Relaxed structures: W2Mo2GeSi7

In W2Mo2GeSi7, every Mo atom was replaced by Ti, Nb or Ru. Each began in the structure of W2Mo2GeSi7, and the atoms and the lattice relaxed within its symmetry.

W2Mo2GeSi7 (P4mm), relaxed in BEEF-vdW (VASP):
{"group": "P4mm", "cell": {"a": 3.233, "c": 15.842}, "sites": [["Ge", "1a", 0, 0, 0.3327], ["Mo", "1a", 0, 0, 0.503], ["Mo", "1a", 0, 0, 0.9983], ["Si", "1a", 0, 0, 0.1635], ["Si", "1a", 0, 0, 0.6685], ["Si", "1a", 0, 0, 0.8331], ["Si", "1b", 0.5, 0.5, 0.0805], ["Si", "1b", 0.5, 0.5, 0.4222], ["Si", "1b", 0.5, 0.5, 0.5851], ["Si", "1b", 0.5, 0.5, 0.917], ["W", "1b", 0.5, 0.5, 0.2457], ["W", "1b", 0.5, 0.5, 0.7505]]}

W2Mo2GeSi7 (P4mm), relaxed in LDA (VASP):
{"group": "P4mm", "cell": {"a": 3.2, "c": 15.682}, "sites": [["Ge", "1a", 0, 0, 0.3325], ["Mo", "1a", 0, 0, 0.5027], ["Mo", "1a", 0, 0, 0.9985], ["Si", "1a", 0, 0, 0.1639], ["Si", "1a", 0, 0, 0.6685], ["Si", "1a", 0, 0, 0.8329], ["Si", "1b", 0.5, 0.5, 0.0805], ["Si", "1b", 0.5, 0.5, 0.4221], ["Si", "1b", 0.5, 0.5, 0.5845], ["Si", "1b", 0.5, 0.5, 0.9174], ["W", "1b", 0.5, 0.5, 0.2462], ["W", "1b", 0.5, 0.5, 0.7504]]}

W2Mo2GeSi7 (P4mm), relaxed in r2SCAN+D3(BJ)-ATM (our DFT code):
{"group": "P4mm", "cell": {"a": 3.211, "c": 15.677}, "sites": [["Ge", "1a", 0, 0, 0.3323], ["Mo", "1a", 0, 0, 0.5026], ["Mo", "1a", 0, 0, 0.9985], ["Si", "1a", 0, 0, 0.1642], ["Si", "1a", 0, 0, 0.6687], ["Si", "1a", 0, 0, 0.8327], ["Si", "1b", 0.5, 0.5, 0.0806], ["Si", "1b", 0.5, 0.5, 0.4218], ["Si", "1b", 0.5, 0.5, 0.5846], ["Si", "1b", 0.5, 0.5, 0.9172], ["W", "1b", 0.5, 0.5, 0.2464], ["W", "1b", 0.5, 0.5, 0.7504]]}

W2Mo2GeSi7 (P4mm), relaxed in HSE06 (our DFT code):
{"group": "P4mm", "cell": {"a": 3.213, "c": 15.691}, "sites": [["Ge", "1a", 0, 0, 0.3321], ["Mo", "1a", 0, 0, 0.5026], ["Mo", "1a", 0, 0, 0.9985], ["Si", "1a", 0, 0, 0.1646], ["Si", "1a", 0, 0, 0.6688], ["Si", "1a", 0, 0, 0.8326], ["Si", "1b", 0.5, 0.5, 0.0803], ["Si", "1b", 0.5, 0.5, 0.422], ["Si", "1b", 0.5, 0.5, 0.5842], ["Si", "1b", 0.5, 0.5, 0.9177], ["W", "1b", 0.5, 0.5, 0.2464], ["W", "1b", 0.5, 0.5, 0.7504]]}

W2Mo2GeSi7 (P4mm), relaxed in HSEsol (our DFT code):
{"group": "P4mm", "cell": {"a": 3.196, "c": 15.62}, "sites": [["Ge", "1a", 0, 0, 0.3321], ["Mo", "1a", 0, 0, 0.5024], ["Mo", "1a", 0, 0, 0.9986], ["Si", "1a", 0, 0, 0.1647], ["Si", "1a", 0, 0, 0.6687], ["Si", "1a", 0, 0, 0.8326], ["Si", "1b", 0.5, 0.5, 0.0804], ["Si", "1b", 0.5, 0.5, 0.4217], ["Si", "1b", 0.5, 0.5, 0.584], ["Si", "1b", 0.5, 0.5, 0.9177], ["W", "1b", 0.5, 0.5, 0.2466], ["W", "1b", 0.5, 0.5, 0.7504]]}

W2Ti2GeSi7 (P4mm), relaxed in r2SCAN (our DFT code):
{"group": "P4mm", "cell": {"a": 3.211, "c": 16.166}, "sites": [["Ge", "1a", 0, 0, 0.3329], ["Si", "1a", 0, 0, 0.1646], ["Si", "1a", 0, 0, 0.6684], ["Si", "1a", 0, 0, 0.8323], ["Si", "1b", 0.5, 0.5, 0.0849], ["Si", "1b", 0.5, 0.5, 0.4187], ["Si", "1b", 0.5, 0.5, 0.5876], ["Si", "1b", 0.5, 0.5, 0.9128], ["Ti", "1a", 0, 0, 0.5023], ["Ti", "1a", 0, 0, 0.9987], ["W", "1b", 0.5, 0.5, 0.2464], ["W", "1b", 0.5, 0.5, 0.7503]]}

W2Ti2GeSi7 (P4mm), relaxed in PBEsol (our DFT code):
{"group": "P4mm", "cell": {"a": 3.2, "c": 16.152}, "sites": [["Ge", "1a", 0, 0, 0.3331], ["Si", "1a", 0, 0, 0.1644], ["Si", "1a", 0, 0, 0.6681], ["Si", "1a", 0, 0, 0.8326], ["Si", "1b", 0.5, 0.5, 0.0841], ["Si", "1b", 0.5, 0.5, 0.4194], ["Si", "1b", 0.5, 0.5, 0.5869], ["Si", "1b", 0.5, 0.5, 0.9137], ["Ti", "1a", 0, 0, 0.5022], ["Ti", "1a", 0, 0, 0.9987], ["W", "1b", 0.5, 0.5, 0.2464], ["W", "1b", 0.5, 0.5, 0.7503]]}

W2Ti2GeSi7 (P4mm), relaxed in r2SCAN+D3(BJ)-ATM (our DFT code):
{"group": "P4mm", "cell": {"a": 3.199, "c": 16.116}, "sites": [["Ge", "1a", 0, 0, 0.3331], ["Si", "1a", 0, 0, 0.1644], ["Si", "1a", 0, 0, 0.6682], ["Si", "1a", 0, 0, 0.8325], ["Si", "1b", 0.5, 0.5, 0.0848], ["Si", "1b", 0.5, 0.5, 0.4188], ["Si", "1b", 0.5, 0.5, 0.5875], ["Si", "1b", 0.5, 0.5, 0.913], ["Ti", "1a", 0, 0, 0.5022], ["Ti", "1a", 0, 0, 0.9987], ["W", "1b", 0.5, 0.5, 0.2465], ["W", "1b", 0.5, 0.5, 0.7503]]}

W2Ti2GeSi7 (P4mm), relaxed in HSE06 (our DFT code):
{"group": "P4mm", "cell": {"a": 3.204, "c": 16.156}, "sites": [["Ge", "1a", 0, 0, 0.3327], ["Si", "1a", 0, 0, 0.165], ["Si", "1a", 0, 0, 0.6686], ["Si", "1a", 0, 0, 0.8321], ["Si", "1b", 0.5, 0.5, 0.0851], ["Si", "1b", 0.5, 0.5, 0.4186], ["Si", "1b", 0.5, 0.5, 0.5875], ["Si", "1b", 0.5, 0.5, 0.9128], ["Ti", "1a", 0, 0, 0.5022], ["Ti", "1a", 0, 0, 0.9987], ["W", "1b", 0.5, 0.5, 0.2465], ["W", "1b", 0.5, 0.5, 0.7503]]}

W2Ti2GeSi7 (P4mm), relaxed in HSEsol (our DFT code):
{"group": "P4mm", "cell": {"a": 3.185, "c": 16.069}, "sites": [["Ge", "1a", 0, 0, 0.3327], ["Si", "1a", 0, 0, 0.165], ["Si", "1a", 0, 0, 0.6684], ["Si", "1a", 0, 0, 0.8322], ["Si", "1b", 0.5, 0.5, 0.0848], ["Si", "1b", 0.5, 0.5, 0.4185], ["Si", "1b", 0.5, 0.5, 0.5872], ["Si", "1b", 0.5, 0.5, 0.9132], ["Ti", "1a", 0, 0, 0.5021], ["Ti", "1a", 0, 0, 0.9988], ["W", "1b", 0.5, 0.5, 0.2467], ["W", "1b", 0.5, 0.5, 0.7503]]}

W2Nb2GeSi7 (P4mm), relaxed in PBEsol (our DFT code):
{"group": "P4mm", "cell": {"a": 3.24, "c": 16.094}, "sites": [["Ge", "1a", 0, 0, 0.3322], ["Nb", "1a", 0, 0, 0.5022], ["Nb", "1a", 0, 0, 0.9986], ["Si", "1a", 0, 0, 0.1656], ["Si", "1a", 0, 0, 0.6692], ["Si", "1a", 0, 0, 0.8313], ["Si", "1b", 0.5, 0.5, 0.0836], ["Si", "1b", 0.5, 0.5, 0.4193], ["Si", "1b", 0.5, 0.5, 0.5869], ["Si", "1b", 0.5, 0.5, 0.9141], ["W", "1b", 0.5, 0.5, 0.2466], ["W", "1b", 0.5, 0.5, 0.7503]]}

W2Nb2GeSi7 (P4mm), relaxed in BEEF-vdW (VASP):
{"group": "P4mm", "cell": {"a": 3.262, "c": 16.201}, "sites": [["Ge", "1a", 0, 0, 0.3324], ["Nb", "1a", 0, 0, 0.5026], ["Nb", "1a", 0, 0, 0.9984], ["Si", "1a", 0, 0, 0.1651], ["Si", "1a", 0, 0, 0.6692], ["Si", "1a", 0, 0, 0.8315], ["Si", "1b", 0.5, 0.5, 0.0835], ["Si", "1b", 0.5, 0.5, 0.4198], ["Si", "1b", 0.5, 0.5, 0.5874], ["Si", "1b", 0.5, 0.5, 0.9138], ["W", "1b", 0.5, 0.5, 0.2459], ["W", "1b", 0.5, 0.5, 0.7503]]}

W2Nb2GeSi7 (P4mm), relaxed in LDA (VASP):
{"group": "P4mm", "cell": {"a": 3.232, "c": 16.051}, "sites": [["Ge", "1a", 0, 0, 0.3318], ["Nb", "1a", 0, 0, 0.5023], ["Nb", "1a", 0, 0, 0.9986], ["Si", "1a", 0, 0, 0.1658], ["Si", "1a", 0, 0, 0.6695], ["Si", "1a", 0, 0, 0.831], ["Si", "1b", 0.5, 0.5, 0.0837], ["Si", "1b", 0.5, 0.5, 0.4194], ["Si", "1b", 0.5, 0.5, 0.587], ["Si", "1b", 0.5, 0.5, 0.914], ["W", "1b", 0.5, 0.5, 0.2465], ["W", "1b", 0.5, 0.5, 0.7503]]}

W2Nb2GeSi7 (P4mm), relaxed in r2SCAN+D3(BJ)-ATM (our DFT code):
{"group": "P4mm", "cell": {"a": 3.242, "c": 16.05}, "sites": [["Ge", "1a", 0, 0, 0.3319], ["Nb", "1a", 0, 0, 0.5023], ["Nb", "1a", 0, 0, 0.9986], ["Si", "1a", 0, 0, 0.1658], ["Si", "1a", 0, 0, 0.6695], ["Si", "1a", 0, 0, 0.8311], ["Si", "1b", 0.5, 0.5, 0.0839], ["Si", "1b", 0.5, 0.5, 0.4192], ["Si", "1b", 0.5, 0.5, 0.5871], ["Si", "1b", 0.5, 0.5, 0.9139], ["W", "1b", 0.5, 0.5, 0.2466], ["W", "1b", 0.5, 0.5, 0.7503]]}

W2Nb2GeSi7 (P4mm), relaxed in HSE06 (our DFT code):
{"group": "P4mm", "cell": {"a": 3.245, "c": 16.072}, "sites": [["Ge", "1a", 0, 0, 0.3318], ["Nb", "1a", 0, 0, 0.5022], ["Nb", "1a", 0, 0, 0.9986], ["Si", "1a", 0, 0, 0.1661], ["Si", "1a", 0, 0, 0.6697], ["Si", "1a", 0, 0, 0.8309], ["Si", "1b", 0.5, 0.5, 0.0835], ["Si", "1b", 0.5, 0.5, 0.4194], ["Si", "1b", 0.5, 0.5, 0.5867], ["Si", "1b", 0.5, 0.5, 0.9144], ["W", "1b", 0.5, 0.5, 0.2465], ["W", "1b", 0.5, 0.5, 0.7503]]}

W2Nb2GeSi7 (P4mm), relaxed in HSEsol (our DFT code):
{"group": "P4mm", "cell": {"a": 3.228, "c": 16.0}, "sites": [["Ge", "1a", 0, 0, 0.3318], ["Nb", "1a", 0, 0, 0.502], ["Nb", "1a", 0, 0, 0.9987], ["Si", "1a", 0, 0, 0.1662], ["Si", "1a", 0, 0, 0.6696], ["Si", "1a", 0, 0, 0.8309], ["Si", "1b", 0.5, 0.5, 0.0836], ["Si", "1b", 0.5, 0.5, 0.4192], ["Si", "1b", 0.5, 0.5, 0.5866], ["Si", "1b", 0.5, 0.5, 0.9144], ["W", "1b", 0.5, 0.5, 0.2468], ["W", "1b", 0.5, 0.5, 0.7502]]}

W2Ru2GeSi7 (P4mm), spin-polarized, unstable to distortion according to a learned potential, relaxed in PBEsol (our DFT code):
{"group": "P4mm", "cell": {"a": 3.221, "c": 15.431}, "sites": [["Ge", "1a", 0, 0, 0.3341], ["Ru", "1a", 0, 0, 0.5037], ["Ru", "1a", 0, 0, 0.9983], ["Si", "1a", 0, 0, 0.162], ["Si", "1a", 0, 0, 0.6667], ["Si", "1a", 0, 0, 0.8348], ["Si", "1b", 0.5, 0.5, 0.0785], ["Si", "1b", 0.5, 0.5, 0.4236], ["Si", "1b", 0.5, 0.5, 0.5825], ["Si", "1b", 0.5, 0.5, 0.9193], ["W", "1b", 0.5, 0.5, 0.2457], ["W", "1b", 0.5, 0.5, 0.7507]]}

W2Ru2GeSi7 (P4mm), spin-polarized, unstable to distortion according to a learned potential, relaxed in r2SCAN+D3(BJ)-ATM (our DFT code):
{"group": "P4mm", "cell": {"a": 3.223, "c": 15.358}, "sites": [["Ge", "1a", 0, 0, 0.3342], ["Ru", "1a", 0, 0, 0.5038], ["Ru", "1a", 0, 0, 0.9982], ["Si", "1a", 0, 0, 0.1618], ["Si", "1a", 0, 0, 0.6667], ["Si", "1a", 0, 0, 0.8347], ["Si", "1b", 0.5, 0.5, 0.0784], ["Si", "1b", 0.5, 0.5, 0.4238], ["Si", "1b", 0.5, 0.5, 0.5823], ["Si", "1b", 0.5, 0.5, 0.9195], ["W", "1b", 0.5, 0.5, 0.2458], ["W", "1b", 0.5, 0.5, 0.7507]]}
